Relaxed structures: SiC

In SiC, one C atom in 15 (next to 2 C and 2 Si) was replaced by B or N. All runs used one cell of 30 atoms, in which the atoms and the lattice relaxed.

SiC (Cm), relaxed in PBE (VASP):
{"group": "Cm", "cell": {"a": 10.577, "b": 3.013, "c": 7.821, "beta": 119.31}, "sites": [["C", "2a", 0.1867, 0, 0.8183], ["C", "2a", 0.3141, 0.5, 0.4253], ["C", "2a", 0.3351, 0.5, 0.2381], ["C", "2a", 0.382, 0, 0.5576], ["C", "2a", 0.493, 0.5, 0.2594], ["Si", "2a", 0.0006, 0, 0.0243], ["Si", "2a", 0.0903, 0.5, 0.6716], ["Si", "2a", 0.1127, 0.5, 0.3886], ["Si", "2a", 0.2329, 0, 0.084], ["Si", "2a", 0.3526, 0, 0.7828]]}

SiC (Cm), relaxed in LAK (VASP):
{"group": "Cm", "cell": {"a": 10.515, "b": 3.062, "c": 7.785, "beta": 119.38}, "sites": [["C", "2a", 0.1871, 0, 0.8152], ["C", "2a", 0.3117, 0.5, 0.4256], ["C", "2a", 0.3322, 0.5, 0.2345], ["C", "2a", 0.3831, 0, 0.5622], ["C", "2a", 0.4942, 0.5, 0.2591], ["Si", "2a", 0.092, 0.5, 0.6713], ["Si", "2a", 0.1099, 0.5, 0.387], ["Si", "2a", 0.2318, 0, 0.0819], ["Si", "2a", 0.3584, 0, 0.7913], ["Si", "2a", 0.4994, 0.5, 0.0219]]}

SiC (Cm), relaxed in LDA (CP2K):
{"group": "Cm", "cell": {"a": 10.436, "b": 2.962, "c": 7.719, "beta": 119.22}, "sites": [["C", "2a", 0.1867, 0, 0.8182], ["C", "2a", 0.3147, 0.5, 0.4263], ["C", "2a", 0.3354, 0.5, 0.2385], ["C", "2a", 0.3815, 0, 0.557], ["C", "2a", 0.4929, 0.5, 0.2592], ["Si", "2a", 0.0011, 0, 0.0246], ["Si", "2a", 0.0898, 0.5, 0.6712], ["Si", "2a", 0.1128, 0.5, 0.3885], ["Si", "2a", 0.233, 0, 0.0837], ["Si", "2a", 0.3524, 0, 0.7827]]}

B substituting for C (next to 2 C and 2 Si) in SiC (Cm), 1 in 15, relaxed in PBE (VASP):
30
Lattice="5.2726 -4.5568 0.0161 5.2726 4.5568 0.0161 -3.8142 0 6.8476" pbc="T T T"
C 2.561 -1.526 1.257
C 7.92 0 1.263
C 2.561 1.526 1.257
Si 5.954 -3.016 1.472
Si 6.029 0 1.469
Si 5.954 3.016 1.472
Si 3.061 0 2.238
Si 3.067 -3.035 2.263
Si 3.067 3.035 2.263
C 4.843 -3.046 3.068
B 4.882 0 3.112
C 4.843 3.046 3.068
C -0.224 0 3.933
C 5.061 -1.583 3.98
C 5.061 1.583 3.98
Si 1.746 -3.027 4.204
Si 1.772 0 4.186
Si 1.746 3.027 4.204
C 2.532 -1.524 5.082
C -2.76 0 5.063
C 2.532 1.524 5.082
C -1.169 0 5.218
C 4.117 -1.541 5.264
C 4.117 1.541 5.264
Si -0.7 -1.51 6.295
Si 4.601 0 6.285
Si -0.7 1.51 6.295
Si 1.543 -1.489 6.678
Si 6.821 0 6.709
Si 1.543 1.489 6.678

B substituting for C (next to 2 C and 2 Si) in SiC (Cm), 1 in 15, relaxed in LAK (VASP):
30
Lattice="5.269 -4.5729 0.0137 5.269 4.5729 0.0137 -3.8147 0 6.8355" pbc="T T T"
C 2.549 -1.533 1.262
C 7.901 0 1.267
C 2.549 1.533 1.262
Si 5.944 -3.028 1.442
Si 6.017 0 1.436
Si 5.944 3.028 1.442
Si 3.036 0 2.238
Si 3.05 -3.046 2.262
Si 3.05 3.046 2.262
C 4.838 -3.053 3.034
C 4.838 3.053 3.034
B 4.871 0 3.076
C -0.207 0 3.923
C 5.074 -1.577 3.965
C 5.074 1.577 3.965
Si 1.759 -3.039 4.199
Si 1.783 0 4.184
Si 1.759 3.039 4.199
C 2.517 -1.529 5.076
C -2.771 0 5.06
C 2.517 1.529 5.076
C -1.161 0 5.228
C 4.124 -1.544 5.271
C 4.124 1.544 5.271
Si -0.698 -1.516 6.291
Si 4.599 0 6.284
Si -0.698 1.516 6.291
Si 1.537 -1.495 6.665
Si 6.811 0 6.693
Si 1.537 1.495 6.665

B substituting for C (next to 2 C and 2 Si) in SiC (Cm), 1 in 15, relaxed in LDA (CP2K):
30
Lattice="5.201 -4.4872 0.0179 5.201 4.4872 0.0179 -3.7598 0 6.7576" pbc="T T T"
C 2.526 -1.502 1.244
C 7.81 0 1.249
C 2.526 1.502 1.244
Si 5.945 0 1.449
Si 5.873 -2.972 1.456
Si 5.873 2.972 1.456
Si 3.029 -2.989 2.236
Si 3.027 0 2.213
Si 3.029 2.989 2.236
C 4.781 -3.006 3.036
C 4.781 3.006 3.036
B 4.824 0 3.076
C 4.994 -1.57 3.928
C -0.22 0 3.876
C 4.994 1.57 3.928
Si 1.723 -2.98 4.149
Si 1.751 0 4.133
Si 1.723 2.98 4.149
C 2.5 -1.501 5.018
C -2.72 0 4.995
C 2.5 1.501 5.018
C -1.152 0 5.148
C 4.063 -1.519 5.196
C 4.063 1.519 5.196
Si -0.69 -1.486 6.216
Si 4.538 0 6.206
Si -0.69 1.486 6.216
Si 1.522 -1.469 6.591
Si 6.727 0 6.621
Si 1.522 1.469 6.591

N substituting for C (next to 2 C and 2 Si) in SiC (Cm), 1 in 15, relaxed in PBE (VASP):
30
Lattice="5.2172 -4.6898 0.0476 5.2172 4.6898 0.0476 -3.7334 0 6.7924" pbc="T T T"
C 2.569 -1.551 1.314
C 7.773 0 1.308
C 2.569 1.551 1.314
Si 5.891 0 1.391
Si 5.899 -3.129 1.529
Si 5.899 3.129 1.529
Si 3.022 -3.142 2.269
Si 3.153 0 2.255
Si 3.022 3.142 2.269
N 4.821 0 2.7
C 4.801 -3.248 3.16
C 4.801 3.248 3.16
C -0.213 0 3.91
Si 1.719 -3.088 4.188
C 5.091 -2.106 4.171
Si 1.82 0 4.209
C 5.091 2.106 4.171
Si 1.719 3.088 4.188
C 2.563 -1.6 5.05
C 2.563 1.6 5.05
C 7.679 0 5.097
C 4.11 -1.623 5.233
C -1.151 0 5.202
C 4.11 1.623 5.233
Si 4.569 0 6.231
Si -0.642 -1.545 6.262
Si -0.642 1.545 6.262
Si 1.585 -1.593 6.649
Si 1.585 1.593 6.649
Si 6.773 0 6.741

N substituting for C (next to 2 C and 2 Si) in SiC (Cm), 1 in 15, relaxed in LAK (VASP):
30
Lattice="5.2188 -4.7017 0.0515 5.2188 4.7017 0.0515 -3.7293 0 6.7791" pbc="T T T"
C 2.549 -1.562 1.314
C 7.761 0 1.337
C 2.549 1.562 1.314
Si 5.882 0 1.376
Si 5.889 -3.124 1.497
Si 5.889 3.124 1.497
Si 3.133 0 2.241
Si 3.01 -3.143 2.281
Si 3.01 3.143 2.281
N 4.785 0 2.629
C 4.809 -3.234 3.134
C 4.809 3.234 3.134
C -0.185 0 3.899
Si 1.741 -3.089 4.2
C 5.116 -2.105 4.17
Si 1.851 0 4.201
C 5.116 2.105 4.17
Si 1.741 3.089 4.2
C 2.566 -1.597 5.053
C 7.675 0 5.111
C 2.566 1.597 5.053
C -1.131 0 5.211
C 4.129 -1.625 5.251
C 4.129 1.625 5.251
Si -0.628 -1.552 6.256
Si 4.584 0 6.25
Si -0.628 1.552 6.256
Si 1.588 -1.581 6.637
Si 1.588 1.581 6.637
Si 6.777 0 6.747

N substituting for C (next to 2 C and 2 Si) in SiC (Cm), 1 in 15, relaxed in LDA (CP2K):
30
Lattice="5.1485 -4.6177 0.0437 5.1485 4.6177 0.0437 -3.6884 0 6.7004" pbc="T T T"
C 2.536 -1.525 1.297
C 7.67 0 1.282
C 2.536 1.525 1.297
Si 5.816 0 1.377
Si 5.822 -3.084 1.503
Si 5.822 3.084 1.503
Si 2.986 -3.094 2.235
Si 3.111 0 2.232
Si 2.986 3.094 2.235
N 4.763 0 2.679
C 4.74 -3.201 3.11
C 4.74 3.201 3.11
C -0.212 0 3.853
Si 1.693 -3.046 4.126
C 5.018 -2.061 4.098
C 5.018 2.061 4.098
Si 1.693 3.046 4.126
Si 1.791 0 4.15
C 2.522 -1.575 4.979
C 7.578 0 5.02
C 2.522 1.575 4.979
C -1.139 0 5.128
C 4.051 -1.596 5.155
C 4.051 1.596 5.155
Si 4.503 0 6.14
Si -0.641 -1.522 6.18
Si -0.641 1.522 6.18
Si 1.557 -1.566 6.557
Si 6.678 0 6.637
Si 1.557 1.566 6.557
